Hexagonal ZrOsSi from first principles

ZrOsSi was modelled from ZrOsGe (P-62m) by replacing Ge by Si.

The geometry is from r2SCAN (our DFT code, 500 eV cutoff) under symmetry constraints. Values from PBEsol (our DFT code) and the machine-learned potential SevenNet-l3i5 follow a separate relaxation.

Computing times, on virtual CPUs of a shared Intel Xeon server
Method | k-points | One run
r2SCAN (our DFT code) | 6×6×8 | 80 s on 1 CPU
r2SCAN (VASP) | 6×6×8 | not given
PBEsol (our DFT code) | 6×6×8 | 45 s on 1 CPU
r2SCAN+SOC (our DFT code) | 6×6×8 | 3.8 min on 1 CPU
HISS (our DFT code) | 6×6×8 | 2.2 min on 6 CPUs
HSE06 (our DFT code) | 6×6×8 | 1.9 min on 6 CPUs
SevenNet-l3i5 | n/a | under 1 s on 1 CPU
One run is the wall time to compute the 9-atom cell from scratch, at fixed geometry with those k-points, plus any analysis of its bands, orbitals and charges, which differs between methods.

A machine-learned potential finds that this structure, once disturbed, distorts and gains at least 8 meV per atom. The density of states is a broadened average over interpolated bands, and can be 20% or more from the value at the Fermi level itself.

Property | r2SCAN | PBEsol | SevenNet-l3i5
Formation energy (eV/atom) | −0.901 | −0.881 | −0.841
Volume per atom (Å³) | 15.93 | 15.68 | 16.16
Bulk modulus (GPa) | n/a | 227 | 207
Density of states at E_F (states/eV per atom) | 0.44 | 0.47 | n/a
Shear modulus (GPa) | n/a | 119 | 51
Debye temperature from elasticity (K) | n/a | 437 | 292
Highest phonon at Γ (cm⁻¹) | n/a | 416 | 347

It has no band gap in r2SCAN, and the states at the Fermi level are mainly Os d and Zr d. It has none in HISS or HSE06 either.

At 0 K, PBEsol finds no imaginary vibration at the zone centre, though SevenNet-l3i5 finds it unstable, with imaginary vibration in a supercell of 72 atoms (down to 26i cm⁻¹).

The crystal is hexagonal (P-62m). Its primitive cell in extended XYZ format, in Å:
9
Lattice="6.651 0 0 -3.3255 5.7599 0 0 0 3.7423" pbc="T T T"
Si 0 0 0
Si 0 3.84 1.871
Si 3.325 1.92 1.871
Zr 2.772 0 0
Zr 1.939 3.359 0
Zr -1.386 2.401 0
Os 5.022 0 1.871
Os 0.815 1.411 1.871
Os -2.511 4.349 1.871